NaLi2Ag2F5 (Imm2)

This crystal was derived from Na3Ag2F5 (Immm; itself made from NaF by substitution) by replacing 66.7% of the Na by Li in an ordered pattern.

We optimised the atoms and lattice with plane-wave PBE in VASP, keeping the symmetry. We then ran the hybrid HSE06@PBE (GPAW) and r2SCAN+D3(BJ) (VASP) on the result.

Computing times, on virtual CPUs of a shared server
Method | k-points | One run
PBE (VASP) | 7×7×7 | not given
r2SCAN+D3(BJ) (VASP) | 7×7×7 | not given
HSE06@PBE (GPAW) | 4×4×4 | 20 min on 4 CPUs
One run is the wall time to compute the 10-atom cell from scratch, at fixed geometry with those k-points, plus any analysis of its bands, orbitals and charges, which differs between methods.

A machine-learned potential finds that this structure, once disturbed, distorts and gains at least 64 meV per atom.

The crystal is orthorhombic (Imm2). Its primitive cell in POSCAR format:
NaLi2Ag2F5
1.0
0 -3.1555 0
0 0 4.8037
-8.4462 1.5777 -2.4019
F Li Na Ag
5 2 1 2
Direct
0.0873 0.5873 0.1746
0.913 0.413 0.826
0.7299 0.2299 0.4598
0.5026 0.0026 0.0052
0.2836 0.7836 0.5672
0.2967 0.2967 0.5935
0.493 0.493 0.9859
0.6927 0.6927 0.3855
0.1083 0.1083 0.2167
0.8927 0.8927 0.7855

Na has 6 F at 2.20 to 2.48 Å; Li has 6 F at 1.94 to 2.52 Å; Ag has 6 F at 2.38 to 2.59 Å.

Property | Method and value
Band gap (eV) | PBE gives 0.93, HSE06@PBE gives 2.77, r2SCAN+D3(BJ) gives 1.37
Formation energy (eV/atom) | PBE gives −2.017
Volume per atom (Å³) | PBE gives 12.80
Harmonic-mean electron mass (m_e) | PBE gives 0.539

In PBE the gap is indirect; the valence edge is mainly Ag d and F p; the conduction edge is mainly Ag s. The machine-learned potential SevenNet-0 has no result, as it relaxes the crystal to another structure.